CsK3Se2 (P-4m2)

The starting structure is a calculated one from the Open Quantum Materials Database.

The geometry is from r2SCAN (VASP, 450 eV cutoff) under symmetry constraints. Single-point runs followed with the hybrid HSE06 (VASP).

Computing times, on virtual CPUs of a shared Intel Xeon server
Method | k-points | One run
r2SCAN (VASP) | 5×5×4 | not given
r2SCAN+D3(BJ) (GPAW) | 5×5×4 | 2.8 min on 2 CPUs
TASK (GPAW) | 5×5×4 | 3.6 min on 2 CPUs
B1WC (VASP) | 3×3×2 | not given
HSE06 (VASP) | 3×3×2 | not given
One run is the wall time to compute the 6-atom cell from scratch, at fixed geometry with those k-points, plus any analysis of its bands, orbitals and charges, which differs between methods.

For the thermal conductivity, force constants were fitted to randomly displaced supercells, with k-meshes of their own, for the phonons' Boltzmann equation with three-phonon, four-phonon and isotope scattering. The crystal is perfect, ordered and at its 0 K volume, and conduction and scattering by electrons are left out. With r2SCAN or PBEsol, half of about 90 measured crystals came within a fifth and nine in ten within a factor of 2, not counting the softest and most anharmonic, for which no value is given. Heat that tunnels between modes is added, by Wigner's formula. Where no program gave Born charges under r2SCAN, PBEsol's were used, which in eleven tests changed a value by up to 4%. Where vibrations are sensitive to thermal motion, as here, PBEsol has typically come out a sixth too low. A random alloy can conduct several times less than an ordered one, and tens of times less if its masses differ widely. A learned potential lacks long-range dipole forces, and is typically 10 to 25% from DFT.

Property | Method and value
Band gap (eV) | r2SCAN gives 2.17, HSE06 gives 2.65
Formation energy (eV/atom) | r2SCAN gives −1.266
Volume per atom (Å³) | r2SCAN gives 41.20
Mean lattice thermal conductivity at 300 K (W/(m K)) | r2SCAN gives 0.792

In r2SCAN the gap is indirect; the valence edge is mainly Se p; the conduction edge is mainly Se s and K s. TASK in the program GPAW disagrees on the band gap, giving 4.34 eV.

At 0 K, r2SCAN finds no imaginary vibration at the zone centre.

The crystal is tetragonal, P-4m2 (No. 115), with a = 5.592 Å, c = 7.906 Å. Its sites are K 1b (1/2, 1/2, 0), 1c (1/2, 1/2, 1/2), 1d (0, 0, 1/2); Se 2g (0, 1/2, 0.266); Cs 1a (0, 0, 0).